Relaxed structures: ScCr2Te4

Films of ScCr2Te4 with (001) faces were cut to different thicknesses. Each has the bulk's composition, and bare surfaces. Indices refer to the conventional cell of the ordered crystal (C2/m). The in-plane lattice was held at the bulk's, and all atoms relaxed.

The (001) surface of ScCr2Te4 (C2/m), 6.1 Å film, spin-polarized, relaxed in PBEsol:
7
Lattice="3.9412 0 0 -1.9706 7.2447 0 0 0 18.6909" pbc="T T F"
Te 1.971 2.138 7.116
Te 0 5.721 8.028
Cr 1.971 0.882 9.247
Sc 1.971 3.893 9.345
Cr 1.971 6.903 9.444
Te 0 2.065 10.663
Te 1.971 5.647 11.575

The (001) surface of ScCr2Te4 (C2/m), 12.2 Å film, spin-polarized, relaxed in PBEsol:
14
Lattice="3.9412 0 0 -1.9706 7.2447 0 0 0 24.8086" pbc="T T F"
Te 1.971 3.366 6.532
Cr 1.971 1.255 7.981
Te 0 6.07 9.125
Sc 1.971 3.981 9.22
Te 0 1.882 9.721
Cr 1.971 6.708 11.005
Te 1.971 4.25 12.139
Te 1.971 0.183 12.67
Cr 0 4.97 13.804
Te 0 2.551 15.088
Sc 1.971 0.452 15.589
Te 1.971 5.608 15.684
Cr 1.971 3.179 16.828
Te 1.971 1.067 18.277

The (001) surface of ScCr2Te4 (C2/m), 18.4 Å film, spin-polarized, relaxed in PBEsol:
21
Lattice="3.9412 0 0 -1.9706 7.2447 0 0 0 30.9264" pbc="T T F"
Te 1.971 3.361 6.538
Cr 1.971 1.239 7.968
Te 0 6.05 9.107
Sc 1.971 3.966 9.232
Te 0 1.863 9.704
Cr 1.971 6.694 10.986
Te 1.971 4.241 12.154
Te 1.971 0.208 12.629
Cr 0 5.004 13.81
Te 0 2.636 15.254
Sc 1.971 0.541 15.463
Te 1.971 5.691 15.673
Cr 1.971 3.323 17.117
Te 1.971 0.873 18.297
Te 0 4.085 18.773
Cr 0 1.632 19.94
Te 1.971 6.463 21.222
Sc 0 4.36 21.695
Te 1.971 2.276 21.819
Cr 0 7.087 22.959
Te 0 4.966 24.389
